Crystal record: GaAl4P4As (R3m)

The starting structure is that of AlP (F-43m), with 1/5 of the P replaced by As and 1/5 of the Al replaced by Ga in one ordered arrangement.

The geometry is from r2SCAN (our DFT code, 500 eV cutoff) under symmetry constraints. Single-point runs followed with the hybrid HSE06 (VASP). Values from PBEsol (our DFT code) follow a separate relaxation.

Computing times, on virtual CPUs of a shared Intel Xeon (Granite Rapids) server
Method | k-points | One run
r2SCAN (our DFT code) | 7×7×7 | 1.7 min on 2 CPUs
r2SCAN (VASP) | 7×7×7 | not given
PBEsol (our DFT code) | 7×7×7 | 1.7 min on 1 CPU
SCAN (VASP) | 7×7×7 | not given
HSE06 (VASP) | 4×4×4 | not given
One run is the wall time to compute the 10-atom cell from scratch, at fixed geometry with those k-points, plus any analysis of its bands, orbitals and charges, which differs between methods.

The formation energy's elemental references include orthorhombic P. The hardness isn't simulated, but is estimated as 0.151 times the shear modulus, by Teter's empirical rule. In tests on known covalent crystals, that was typically within 20% of the measured hardness, and at times 50% off. It leaves out the hardening of real samples by alloying, dopants and other defects.

Trigonal, R3m (No. 160, hexagonal axes), with a = 3.898 Å, c = 47.746 Å
Al 3a (0, 0, 0.9985), 3a (0, 0, 0.5991), 3a (0, 0, 0.8008), 3a (0, 0, 0.4016)
P 3a (0, 0, 0.6489), 3a (0, 0, 0.2496), 3a (0, 0, 0.8504), 3a (0, 0, 0.4512)
Ga 3a (0, 0, 0.2000)
As 3a (0, 0, 0.0498)

At 0 K, PBEsol finds no imaginary vibration at the zone centre.

Property | r2SCAN | HSE06 | PBEsol
Band gap (eV) | 1.74 | 2.11 | 1.27
Formation energy (eV/atom) | −0.674 | n/a | −0.510
Volume per atom (Å³) | 20.95 | n/a | 20.85
Bulk modulus (GPa) | n/a | n/a | 83
Vickers hardness estimate (GPa) | n/a | n/a | 6.9
Harmonic-mean electron mass (m_e) | 0.331 | n/a | 0.325

In r2SCAN the gap is indirect; the valence edge is mainly As p and P p; the conduction edge is mainly Al p and P s.